Relaxed structures: InBi2Se4

In InBi2Se4, a fraction x of the In atoms was replaced by Al. Every composition used one cell of 14 atoms with 2 of these sites, and the atoms and the lattice relaxed.

InBi2Se4 (Pbam), relaxed in PBEsol (VASP):
{"group": "Pbam", "cell": {"a": 7.24, "b": 11.508, "c": 4.461}, "sites": [["Bi", "4g", 0.0906, 0.3037, 0], ["In", "2b", 0, 0, 0.5], ["Se", "4g", 0.2336, 0.0545, 0], ["Se", "4h", 0.1399, 0.785, 0.5]]}

InBi2Se4 (Pbam), relaxed in SG4 (VASP):
{"group": "Pbam", "cell": {"a": 7.21, "b": 11.446, "c": 4.46}, "sites": [["Bi", "4g", 0.0909, 0.3033, 0], ["In", "2b", 0, 0, 0.5], ["Se", "4g", 0.2332, 0.0539, 0], ["Se", "4h", 0.1405, 0.7839, 0.5]]}

AlInBi4Se8 (P2/m), unstable to distortion according to a learned potential, relaxed in SG4 (VASP):
{"group": "P2/m", "cell": {"a": 7.48, "b": 3.916, "c": 12.211, "beta": 90.41}, "sites": [["Al", "1b", 0, 0.5, 0], ["Bi", "2m", 0.1063, 0, 0.663], ["Bi", "2m", 0.3918, 0, 0.1581], ["In", "1h", 0.5, 0.5, 0.5], ["Se", "2m", 0.2167, 0, 0.9475], ["Se", "2m", 0.2537, 0, 0.4483], ["Se", "2n", 0.1178, 0.5, 0.1956], ["Se", "2n", 0.3794, 0.5, 0.7125]]}

AlBi2Se4 (Pbam), unstable to distortion according to a learned potential, relaxed in SG4 (VASP):
{"group": "Pbam", "cell": {"a": 7.43, "b": 12.422, "c": 3.752}, "sites": [["Al", "2b", 0, 0, 0.5], ["Bi", "4g", 0.1073, 0.3493, 0], ["Se", "4g", 0.2202, 0.0527, 0], ["Se", "4h", 0.1114, 0.8052, 0.5]]}

AlBi2Se4 (Pbam), unstable to distortion according to a learned potential, relaxed in r2SCAN (VASP):
{"group": "Pbam", "cell": {"a": 7.528, "b": 13.12, "c": 3.767}, "sites": [["Al", "2b", 0, 0, 0.5], ["Bi", "4g", 0.1237, 0.3545, 0], ["Se", "4g", 0.2212, 0.0466, 0], ["Se", "4h", 0.1037, 0.8117, 0.5]]}
